Crystal record: B5N2P3 (Imm2)

The starting structure is that of BP (F-43m), with 2/5 of the P replaced by N in one ordered arrangement.

GPAW relaxed the cell in PBE, with GPAW's PBE PAW data sets, plane waves to 850 eV, Gaussian smearing of 0.02 eV. That geometry also served for the hybrid HSE06@PBE (GPAW). A copy was also relaxed with the machine-learned potential PET-OMAD-S.

Computing times, on virtual CPUs of a shared server
Method | k-points | One run
PBE (GPAW) | 8×8×8 | 3.8 min on 8 CPUs
r2SCAN (Quantum ESPRESSO) | 8×8×8 | not given
HSE06@PBE (GPAW) | 5×5×5 | 25 min on 4 CPUs
PET-OMAD-S | n/a | under 1 s on 1 CPU
One run is the wall time to compute the 10-atom cell from scratch, at fixed geometry with those k-points, plus any analysis of its bands, orbitals and charges, which differs between methods.

The formation energy's elemental references include orthorhombic P.

Property | Method and value
Band gap (eV) | PBE gives 0.60, HSE06@PBE gives 1.41
Formation energy (eV/atom) | PBE gives −0.336, PET-OMAD-S gives −0.436
Volume per atom (Å³) | PBE gives 9.27, PET-OMAD-S gives 9.11
Bulk modulus (GPa) | PET-OMAD-S gives 212
Highest TO phonon at Γ (cm⁻¹) | PET-OMAD-S gives 963

In PBE the gap is indirect; the valence edge is mainly P p and B p. The tight-binding model GFN1-xTB disagrees on the band gap, giving 2.12 eV.

At 0 K, PBE in the program VASP finds no imaginary vibration at the zone centre.

The crystal is orthorhombic (Imm2). Its primitive cell in extended XYZ format, in Å:
10
Lattice="0 -2.9718 0 -4.2175 0 0 -2.1088 1.4859 -7.3983" pbc="T T T"
B -4.01 0 -1.47
B -2.251 -1.486 -2.697
B -4.36 0 -4.701
B -1.901 -1.486 -5.928
B -2.28 -1.486 0
N -3.139 -1.486 -1.378
N -5.248 0 -6.02
P -1.059 0 -2.947
P -3.168 -1.486 -4.452
P -1.053 0 0